Relaxed structures: Ga6InAlN8

Biaxial strain was applied to Ga6InAlN8 in the (001) plane. Positive strain is tensile. The atoms and the rest of the lattice relaxed, so that the only stress is the imposed one.

Ga6InAlN8 (P-42m), relaxed in PBE+D4 (CP2K):
{"group": "P-42m", "cell": {"a": 4.566, "c": 9.117}, "sites": [["Al", "1a", 0, 0, 0], ["Ga", "1b", 0.5, 0.5, 0.5], ["Ga", "1d", 0.5, 0.5, 0], ["Ga", "4m", 0, 0.5, 0.2402], ["In", "1c", 0, 0, 0.5], ["N", "4n", 0.2418, 0.2418, 0.1169], ["N", "4n", 0.2667, 0.2667, 0.6375]]}

Ga6InAlN8 (P-42m), -1% biaxial strain in the (001) plane, relaxed in PBEsol (VASP):
{"group": "P-42m", "cell": {"a": 4.499, "c": 9.175}, "sites": [["Al", "1a", 0, 0, 0], ["Ga", "1b", 0.5, 0.5, 0.5], ["Ga", "1d", 0.5, 0.5, 0], ["Ga", "4m", 0, 0.5, 0.2415], ["In", "1c", 0, 0, 0.5], ["N", "4n", 0.2432, 0.2432, 0.1183], ["N", "4n", 0.2668, 0.2668, 0.6367]]}

Ga6InAlN8 (P-42m), -0.5% biaxial strain in the (001) plane, relaxed in PBEsol (VASP):
{"group": "P-42m", "cell": {"a": 4.521, "c": 9.123}, "sites": [["Al", "1a", 0, 0, 0], ["Ga", "1b", 0.5, 0.5, 0.5], ["Ga", "1d", 0.5, 0.5, 0], ["Ga", "4m", 0, 0.5, 0.2414], ["In", "1c", 0, 0, 0.5], ["N", "4n", 0.2432, 0.2432, 0.1182], ["N", "4n", 0.2667, 0.2667, 0.6368]]}

Ga6InAlN8 (P-42m), +0.5% biaxial strain in the (001) plane, relaxed in PBEsol (VASP):
{"group": "P-42m", "cell": {"a": 4.567, "c": 9.02}, "sites": [["Al", "1a", 0, 0, 0], ["Ga", "1b", 0.5, 0.5, 0.5], ["Ga", "1d", 0.5, 0.5, 0], ["Ga", "4m", 0, 0.5, 0.2412], ["In", "1c", 0, 0, 0.5], ["N", "4n", 0.2432, 0.2432, 0.1181], ["N", "4n", 0.2666, 0.2666, 0.6369]]}

Ga6InAlN8 (P-42m), +1% biaxial strain in the (001) plane, relaxed in PBEsol (VASP):
{"group": "P-42m", "cell": {"a": 4.59, "c": 8.968}, "sites": [["Al", "1a", 0, 0, 0], ["Ga", "1b", 0.5, 0.5, 0.5], ["Ga", "1d", 0.5, 0.5, 0], ["Ga", "4m", 0, 0.5, 0.2411], ["In", "1c", 0, 0, 0.5], ["N", "4n", 0.2432, 0.2432, 0.118], ["N", "4n", 0.2666, 0.2666, 0.637]]}

Ga6InAlN8 (P-42m), +1% biaxial strain in the (001) plane, relaxed in PBE+D4 (CP2K):
{"group": "P-42m", "cell": {"a": 4.613, "c": 9.011}, "sites": [["Al", "1a", 0, 0, 0], ["Ga", "1b", 0.5, 0.5, 0.5], ["Ga", "1d", 0.5, 0.5, 0], ["Ga", "4m", 0, 0.5, 0.2401], ["In", "1c", 0, 0, 0.5], ["N", "4n", 0.2418, 0.2418, 0.1168], ["N", "4n", 0.2666, 0.2666, 0.6376]]}

Ga6InAlN8 (P-42m), +1% biaxial strain in the (001) plane, other dimensions held, relaxed in PBEsol (VASP):
{"group": "P-42m", "cell": {"a": 4.59, "c": 9.071}, "sites": [["Al", "1a", 0, 0, 0], ["Ga", "1b", 0.5, 0.5, 0.5], ["Ga", "1d", 0.5, 0.5, 0], ["Ga", "4m", 0, 0.5, 0.2413], ["In", "1c", 0, 0, 0.5], ["N", "4n", 0.2432, 0.2432, 0.1181], ["N", "4n", 0.2665, 0.2665, 0.6368]]}
